Relaxed structures: Ta3NbW4

In Ta3NbW4, every Nb atom was replaced by Ti, V or Mo. Each began in the structure of Ta3NbW4, and the atoms and the lattice relaxed within its symmetry.

Ta3NbW4 (Cmmm), relaxed in PBEsol:
{"group": "Cmmm", "cell": {"a": 6.412, "b": 9.072, "c": 4.534}, "sites": [["Nb", "2c", 0, 0.5, 0.5], ["Ta", "2d", 0, 0, 0.5], ["Ta", "4i", 0, 0.2492, 0], ["W", "4f", 0.25, 0.25, 0.5], ["W", "4g", 0.2493, 0.5, 0]]}

Ta3NbW4 (Cmmm), relaxed in r2SCAN+D3(BJ)-ATM:
{"group": "Cmmm", "cell": {"a": 6.434, "b": 9.115, "c": 4.547}, "sites": [["Nb", "2c", 0, 0.5, 0.5], ["Ta", "2d", 0, 0, 0.5], ["Ta", "4i", 0, 0.2491, 0], ["W", "4f", 0.25, 0.25, 0.5], ["W", "4g", 0.2493, 0.5, 0]]}

Ta3TiW4 (Cmmm), relaxed in PBEsol:
{"group": "Cmmm", "cell": {"a": 6.376, "b": 9.047, "c": 4.518}, "sites": [["Ta", "2d", 0, 0, 0.5], ["Ta", "4i", 0, 0.251, 0], ["Ti", "2c", 0, 0.5, 0.5], ["W", "4f", 0.25, 0.25, 0.5], ["W", "4g", 0.2493, 0.5, 0]]}

Ta3TiW4 (Cmmm), relaxed in r2SCAN+D3(BJ)-ATM:
{"group": "Cmmm", "cell": {"a": 6.402, "b": 9.071, "c": 4.538}, "sites": [["Ta", "2d", 0, 0, 0.5], ["Ta", "4i", 0, 0.2513, 0], ["Ti", "2c", 0, 0.5, 0.5], ["W", "4f", 0.25, 0.25, 0.5], ["W", "4g", 0.2499, 0.5, 0]]}

Ta3VW4 (Cmmm), relaxed in PBEsol:
{"group": "Cmmm", "cell": {"a": 6.347, "b": 8.999, "c": 4.473}, "sites": [["Ta", "2d", 0, 0, 0.5], ["Ta", "4i", 0, 0.2503, 0], ["V", "2c", 0, 0.5, 0.5], ["W", "4f", 0.25, 0.25, 0.5], ["W", "4g", 0.2443, 0.5, 0]]}

Ta3VW4 (Cmmm), relaxed in r2SCAN+D3(BJ)-ATM:
{"group": "Cmmm", "cell": {"a": 6.365, "b": 9.049, "c": 4.481}, "sites": [["Ta", "2d", 0, 0, 0.5], ["Ta", "4i", 0, 0.2502, 0], ["V", "2c", 0, 0.5, 0.5], ["W", "4f", 0.25, 0.25, 0.5], ["W", "4g", 0.244, 0.5, 0]]}

Ta3MoW4 (Cmmm), relaxed in PBEsol:
{"group": "Cmmm", "cell": {"a": 6.38, "b": 9.024, "c": 4.512}, "sites": [["Mo", "2c", 0, 0.5, 0.5], ["Ta", "2d", 0, 0, 0.5], ["Ta", "4i", 0, 0.2488, 0], ["W", "4f", 0.25, 0.25, 0.5], ["W", "4g", 0.2462, 0.5, 0]]}

Ta3MoW4 (Cmmm), relaxed in r2SCAN+D3(BJ)-ATM:
{"group": "Cmmm", "cell": {"a": 6.404, "b": 9.059, "c": 4.523}, "sites": [["Mo", "2c", 0, 0.5, 0.5], ["Ta", "2d", 0, 0, 0.5], ["Ta", "4i", 0, 0.2486, 0], ["W", "4f", 0.25, 0.25, 0.5], ["W", "4g", 0.2459, 0.5, 0]]}
